Relaxed structures: MgSn2O3

In a sheet of MgSn2O3, every Sn atom was replaced by Cu, Ge or Pb. Each began in the structure of MgSn2O3, and the atoms and the in-plane lattice relaxed within its symmetry.

A sheet of MgCu2O3, relaxed in LDA (VASP):
12
Lattice="5.4174 0 0 -2.7087 8.1366 0 0 0 15.313" pbc="T T F"
O 1.374 0 7.656
O 4.043 0 7.656
Mg 0 1.371 7.656
Cu 2.709 1.364 7.656
O 1.374 2.736 7.656
O 4.043 2.736 7.656
Cu 0 4.05 7.656
Cu 2.709 4.086 7.656
O -1.335 5.401 7.656
O 1.335 5.401 7.656
Cu 0 6.772 7.656
Mg 2.709 6.765 7.656

A sheet of MgGe2O3, unstable to distortion according to a learned potential, relaxed in LDA (VASP):
12
Lattice="5.212 0 0 -2.606 7.7696 0 0 0 15.2284" pbc="T T F"
Ge 0 3.948 6.628
Ge 2.606 1.289 6.667
Mg 2.606 6.447 7.107
O 1.357 0 7.614
O 3.855 0 7.614
O -1.249 5.145 7.56
O 1.249 5.145 7.56
O 1.357 2.625 7.668
O 3.855 2.625 7.668
Mg 0 1.323 8.122
Ge 2.606 3.821 8.601
Ge 0 6.48 8.562

A sheet of MgPb2O3, relaxed in LDA (VASP):
12
Lattice="5.5789 0 0 -2.7895 8.2581 0 0 0 15.4116" pbc="T T F"
Pb 2.789 1.262 6.423
Pb 0 4.349 6.55
O 1.38 2.747 7.488
O 4.199 2.747 7.488
Mg 2.789 6.84 7.513
O 1.358 0 7.706
O 4.221 0 7.706
Mg 0 1.419 7.898
O -1.409 5.511 7.924
O 1.409 5.511 7.924
Pb 2.789 3.909 8.861
Pb 0 6.996 8.989

A sheet of MgPb2O3, held on the lattice of MgSn2O3, relaxed in LDA (VASP):
12
Lattice="5.3887 0 0 -2.6943 8.0424 0 0 0 15.2974" pbc="T T F"
Pb 2.694 1.186 6.255
Pb 0 4.332 6.464
O 1.346 2.704 7.302
O 4.042 2.704 7.302
Mg 2.694 6.636 7.488
O 1.336 0 7.649
O 4.053 0 7.649
Mg 0 1.407 7.809
O -1.348 5.338 7.995
O 1.348 5.338 7.995
Pb 2.694 3.711 8.834
Pb 0 6.856 9.042
